Relaxed structures: ZnWO4

In ZnWO4, one Zn atom in 4 was replaced by Al, In or Bi. All runs used one cell of 24 atoms, in which the atoms and the lattice relaxed.

Al substituting for Zn in ZnWO4 (P2/c), 1 in 4, relaxed in PBEsol (VASP):
24
Lattice="-4.5563 0 -4.9347 4.6523 0 -4.9286 4.6043 -5.6502 0.003" pbc="T T T"
Zn 2.39 -3.808 -8.649
W 0.084 -1.034 -8.63
O 1.282 -2.166 -7.888
O 5.67 -5.09 -7.718
O -0.992 -0.685 -7.015
O 3.479 -3.522 -6.941
W 4.671 -4.633 -6.155
Zn 2.362 -1.857 -6.163
O 5.891 -3.425 -5.485
O 1.245 -3.522 -5.385
O -3.493 -0.685 -5.317
O 1.088 -0.569 -5.234
O 8.263 -5.09 -4.602
O 3.661 -5.034 -4.589
O -1.197 -2.07 -4.568
O 3.442 -2.166 -4.438
Zn 2.335 -3.808 -3.677
W 0.036 -1.004 -3.699
O 5.62 -5.034 -2.803
O 1.269 -2.07 -2.83
O -1.016 -0.569 -2.164
O 3.389 -3.425 -1.906
W 4.61 -4.633 -1.236
Al 2.314 -1.903 -1.231

In substituting for Zn in ZnWO4 (P2/c), 1 in 4, relaxed in PBEsol (VASP):
24
Lattice="-4.6544 0 -4.9666 4.8015 0 -5.0052 4.7279 -5.745 -0.0193" pbc="T T T"
Zn 2.516 -3.915 -8.667
W 0.129 -1.016 -8.725
O 1.338 -2.125 -7.968
O 5.853 -5.12 -7.81
O -0.917 -0.56 -7.178
O 3.615 -3.578 -6.962
W 4.834 -4.712 -6.246
Zn 2.456 -1.841 -6.242
O 1.296 -3.578 -5.522
O 6.041 -3.603 -5.434
O -3.627 -0.56 -5.268
O 1.077 -0.613 -5.325
O 3.76 -5.168 -4.698
O 8.514 -5.12 -4.712
O 3.574 -2.125 -4.516
O -1.156 -2.201 -4.424
Zn 2.396 -3.915 -3.817
W 0.055 -0.999 -3.739
O 1.266 -2.201 -3.055
O 5.806 -5.168 -2.819
O -0.967 -0.613 -2.154
O 3.526 -3.603 -2.084
W 4.732 -4.712 -1.271
In 2.382 -1.891 -1.256

Bi substituting for Zn in ZnWO4 (P2/c), 1 in 4, spin-polarized, relaxed in PBEsol (VASP):
24
Lattice="-4.6748 0 -4.992 4.9312 0 -5.133 4.803 -5.7668 -0.0705" pbc="T T T"
W 0.224 -0.973 -8.859
Zn 2.646 -3.977 -8.769
O 1.412 -2.084 -8.075
O 6.043 -5.078 -7.982
O -0.834 -0.479 -7.364
O 3.742 -3.605 -7.057
W 4.99 -4.753 -6.41
Zn 2.562 -1.841 -6.363
O 1.382 -3.605 -5.67
O 6.185 -3.673 -5.511
O 1.086 -0.653 -5.45
O -3.649 -0.479 -5.222
O 8.686 -5.078 -4.886
O 3.882 -5.219 -4.832
O 3.711 -2.084 -4.651
O -1.143 -2.234 -4.327
Zn 2.477 -3.977 -3.958
W 0.096 -0.979 -3.797
O 1.335 -2.234 -3.267
O 5.916 -5.219 -2.903
O 3.613 -3.673 -2.224
O -0.894 -0.653 -2.143
W 4.808 -4.753 -1.325
Bi 2.434 -1.902 -1.301
